Relaxed structures: LaNiGe2

Films of LaNiGe2 with (001) faces were cut to different thicknesses. Each has the bulk's composition, and bare surfaces. Indices refer to the conventional cell of the ordered crystal (Pnma). The in-plane lattice was held at the bulk's, and all atoms relaxed.

LaNiGe2 (Pnma), relaxed in r2SCAN+rVV10:
{"group": "Pnma", "cell": {"a": 6.967, "b": 4.202, "c": 10.564}, "sites": [["Ge", "4c", 0.1437, 0.25, 0.5671], ["Ge", "4c", 0.1571, 0.25, 0.1696], ["La", "4c", 0.1693, 0.25, 0.8728], ["Ni", "4c", 0.0058, 0.75, 0.638]]}

The (001) surface of LaNiGe2 (Pnma), 5.2 Å film, relaxed in r2SCAN:
8
Lattice="6.9993 0 0 0 4.2185 0 0 0 16.8461" pbc="T T F"
Ge 2.677 3.164 6.669
La 5.729 3.164 7.092
Ge 1.01 1.055 7.362
Ni 3.373 1.055 7.473
Ni 6.873 1.055 9.373
Ge 4.51 1.055 9.484
La 2.229 3.164 9.754
Ge 6.177 3.164 10.177

The (001) surface of LaNiGe2 (Pnma), 5.2 Å film, relaxed in PBEsol:
8
Lattice="6.9069 0 0 0 4.1956 0 0 0 16.8461" pbc="T T F"
Ge 2.632 3.147 6.669
La 5.654 3.147 7.122
Ge 0.987 1.049 7.352
Ni 3.348 1.049 7.462
Ni 6.801 1.049 9.384
Ge 4.44 1.049 9.494
La 2.2 3.147 9.724
Ge 6.086 3.147 10.177

The (001) surface of LaNiGe2 (Pnma), 5.2 Å film, relaxed in r2SCAN+rVV10:
8
Lattice="6.9667 0 0 0 4.2023 0 0 0 16.8461" pbc="T T F"
Ge 2.654 3.152 6.668
La 5.701 3.152 7.091
Ge 1.008 1.051 7.36
Ni 3.367 1.051 7.474
Ni 6.85 1.051 9.372
Ge 4.491 1.051 9.486
La 2.218 3.152 9.755
Ge 6.137 3.152 10.178

The (001) surface of LaNiGe2 (Pnma), 10.5 Å film, relaxed in r2SCAN+rVV10:
16
Lattice="6.9667 0 0 0 4.2023 0 0 0 22.091" pbc="T T F"
Ge 2.651 3.152 6.58
La 5.801 3.152 7.145
Ni 3.427 1.051 7.344
Ge 1.078 1.051 7.425
Ge 4.596 1.051 9.266
Ni 6.953 1.051 9.577
La 2.273 3.152 9.744
Ge 6.005 3.152 10.313
Ge 0.962 1.051 11.778
La 4.694 1.051 12.347
Ni 0.014 3.152 12.514
Ge 2.371 3.152 12.825
Ni 3.54 3.152 14.747
Ge 5.889 3.152 14.666
La 1.166 1.051 14.946
Ge 4.315 1.051 15.511

The (001) surface of LaNiGe2 (Pnma), 15.7 Å film, relaxed in r2SCAN:
24
Lattice="6.9993 0 0 0 4.2185 0 0 0 27.3359" pbc="T T F"
Ge 2.624 3.164 6.538
La 5.792 3.164 7.113
Ni 3.404 1.055 7.33
Ge 1.056 1.055 7.376
Ge 4.605 1.055 9.24
Ni 6.967 1.055 9.54
La 2.271 3.164 9.718
Ge 6.012 3.164 10.284
Ge 0.973 1.055 11.732
La 4.669 1.055 12.365
Ni 0.031 3.164 12.467
Ge 2.383 3.164 12.832
Ge 5.883 3.164 14.504
Ni 3.53 3.164 14.869
La 1.169 1.055 14.971
Ge 4.473 1.055 15.604
Ge 2.512 3.164 17.052
La 5.77 3.164 17.618
Ni 3.467 1.055 17.795
Ge 1.106 1.055 18.096
Ge 4.555 1.055 19.96
Ni 6.903 1.055 20.006
La 2.292 3.164 20.223
Ge 6.124 3.164 20.798

The (001) surface of LaNiGe2 (Pnma), 15.7 Å film, relaxed in PBEsol:
24
Lattice="6.9069 0 0 0 4.1956 0 0 0 27.3359" pbc="T T F"
Ge 2.56 3.147 6.608
La 5.693 3.147 7.194
Ge 1.015 1.049 7.429
Ni 3.364 1.049 7.359
Ge 4.524 1.049 9.294
Ni 6.88 1.049 9.581
La 2.239 3.147 9.749
Ge 5.92 3.147 10.323
Ge 0.985 1.049 11.748
La 4.632 1.049 12.387
Ni 0.046 3.147 12.476
Ge 2.39 3.147 12.827
Ge 5.844 3.147 14.508
La 1.179 1.049 14.949
Ni 3.499 3.147 14.86
Ge 4.439 1.049 15.588
Ge 2.466 3.147 17.013
La 5.693 3.147 17.587
Ni 3.426 1.049 17.754
Ge 1.071 1.049 18.042
Ge 4.468 1.049 19.907
Ni 6.817 1.049 19.977
La 2.24 3.147 20.142
Ge 6.013 3.147 20.728

The (001) surface of LaNiGe2 (Pnma), 15.7 Å film, relaxed in r2SCAN+rVV10:
24
Lattice="6.9667 0 0 0 4.2023 0 0 0 27.3359" pbc="T T F"
Ge 2.598 3.152 6.553
La 5.76 3.152 7.126
Ni 3.394 1.051 7.344
Ge 1.049 1.051 7.395
Ge 4.584 1.051 9.257
Ni 6.94 1.051 9.554
La 2.264 3.152 9.729
Ge 5.978 3.152 10.293
Ge 0.976 1.051 11.738
La 4.648 1.051 12.37
Ni 0.029 3.152 12.469
Ge 2.376 3.152 12.833
Ge 5.859 3.152 14.503
Ni 3.512 3.152 14.867
La 1.165 1.051 14.966
Ge 4.459 1.051 15.598
Ge 2.495 3.152 17.042
La 5.747 3.152 17.607
Ni 3.456 1.051 17.782
Ge 1.101 1.051 18.079
Ge 4.533 1.051 19.941
Ni 6.877 1.051 19.992
La 2.277 3.152 20.21
Ge 6.081 3.152 20.783
